Crystal record: Co3Ni5Cu2 (P3m1)

The starting structure is that of Co (P6_3/mmc), with 1/2 of the Co replaced by Ni and 1/5 of the Co replaced by Cu in one ordered arrangement.

Method
We optimised the atoms and lattice with plane-wave PBEsol in our DFT code, keeping the symmetry. We then ran r2SCAN (Quantum ESPRESSO) on the result. For comparison we relaxed it with the machine-learned potential SevenNet-l3i5.

Computing times, on virtual CPUs of a shared AMD EPYC server
Method | k-points | One run
PBEsol (our DFT code) | 14×14×2 | 2 min on 1 CPU
r2SCAN (Quantum ESPRESSO) | 14×14×2 | not given
HSE12s (our DFT code) | 13×13×2 | 1.7 min on 16 CPUs
HSE06 (our DFT code) | 13×13×2 | 2.5 min on 16 CPUs
SevenNet-l3i5 | n/a | under 1 s on 1 CPU
PBEsol+DMFT (w2dynamics) | 22×22×2 | not given
One run is the wall time to compute the 10-atom cell from scratch, at fixed geometry with those k-points, plus any analysis of its bands, orbitals and charges, which differs between methods. DMFT's k-points and times are for primitive cells, which can have fewer atoms, and one run covers its bands and all the iterations of its loop.

The density of states is a broadened average over interpolated bands, and can be 20% or more from the value at the Fermi level itself. The spins were started parallel, and another order may lie lower.

Structure
{"space_group": "P3m1 (No. 156)", "abc_angstrom": [2.463, 2.463, 20.155], "angles": [90, 90, 120], "sites": [["Co", "1a", 0, 0, 0.053], ["Co", "1b", 0.3333, 0.6667, 0.3493], ["Co", "1a", 0, 0, 0.6448], ["Ni", "1b", 0.3333, 0.6667, 0.1509], ["Ni", "1a", 0, 0, 0.2513], ["Ni", "1a", 0, 0, 0.4473], ["Ni", "1b", 0.3333, 0.6667, 0.5476], ["Ni", "1b", 0.3333, 0.6667, 0.9552], ["Cu", "1b", 0.3333, 0.6667, 0.7482], ["Cu", "1a", 0, 0, 0.8525]]}

Properties
Property | Method and value
Formation energy (eV/atom) | PBEsol gives 0.025, SevenNet-l3i5 gives 0.004
Bulk modulus (GPa) | SevenNet-l3i5 gives 220
Density of states within 0.4 eV of E_F (states/eV per atom) | PBEsol gives 1.08, r2SCAN gives 0.91

The hybrid HSE12s in our DFT code disagrees on the density of states within 0.4 eV of E_F, giving 0.34 states/eV per atom. The force field EAM disagrees on the bulk modulus, giving 156 GPa. rMGGAC in the program VASP has no result, as it failed a test of convergence.

Stability
At 0 K, PBEsol finds no imaginary vibration at the zone centre. In PBEsol it is unstable against its elements.